Tetragonal V7Fe from first principles

V7Fe was derived from V7Co (I4/mmm) by replacing Co by Cu, then replacing Cu by Fe.

The geometry is from r2SCAN (our DFT code, 500 eV cutoff) under symmetry constraints. Values from the hybrid HSE06 (our DFT code), PBEsol (our DFT code) and the machine-learned potential MACE-MPA-0 follow a separate relaxation.

Computing times, on virtual CPUs of a shared AMD EPYC server
Method | k-points | One run
r2SCAN (our DFT code) | 9×9×9 | 47 s on 1 CPU
PBEsol (our DFT code) | 9×9×9 | 34 s on 1 CPU
MVS (VASP) | 9×9×9 | not given
r2SCAN+rVV10 (our DFT code) | 9×9×9 | 30 s on 1 CPU
HSE06 (our DFT code) | 7×7×7 | 37 s on 6 CPUs
MACE-MPA-0 | n/a | under 1 s on 1 CPU
One run is the wall time to compute the 8-atom cell from scratch, at fixed geometry with those k-points, plus any analysis of its bands, orbitals and charges, which differs between methods.

The properties listed below are for a state with no moment on Fe. HSE06 tends to make a metal's bands too wide and its moments too large, so a GGA is often nearer to measurement. The density of states is a broadened average over interpolated bands, and can be 20% or more from the value at the Fermi level itself.

Formation energy (eV/atom): r2SCAN gives −0.039, HSE06 gives 0.039, PBEsol gives −0.109, MACE-MPA-0 gives −0.090
Volume per atom (Å³): r2SCAN gives 12.70, HSE06 gives 12.50, PBEsol gives 12.42, MACE-MPA-0 gives 12.94
Bulk modulus (GPa): PBEsol gives 213, MACE-MPA-0 gives 219
Density of states at E_F (states/eV per atom): r2SCAN gives 1.07, HSE06 gives 0.75, PBEsol gives 1.09
Shear modulus (GPa): PBEsol gives 55, MACE-MPA-0 gives 65
Debye temperature from elasticity (K): PBEsol gives 412, MACE-MPA-0 gives 449

It has no band gap in r2SCAN, and the states at the Fermi level are mainly V d. It has none in HSE06 either.

At 0 K, PBEsol finds no imaginary vibration at the zone centre.

data_V7Fe
_symmetry_space_group_name_H-M 'I4/mmm'
_symmetry_Int_Tables_number 139
_cell_length_a 4.153
_cell_length_b 4.153
_cell_length_c 11.778
_cell_angle_alpha 90
_cell_angle_beta 90
_cell_angle_gamma 90
loop_
_atom_site_label
_atom_site_fract_x
_atom_site_fract_y
_atom_site_fract_z
V1 0 0 0
V2 0 0 0.2465
V3 0 0.5 0.122
Fe1 0 0 0.5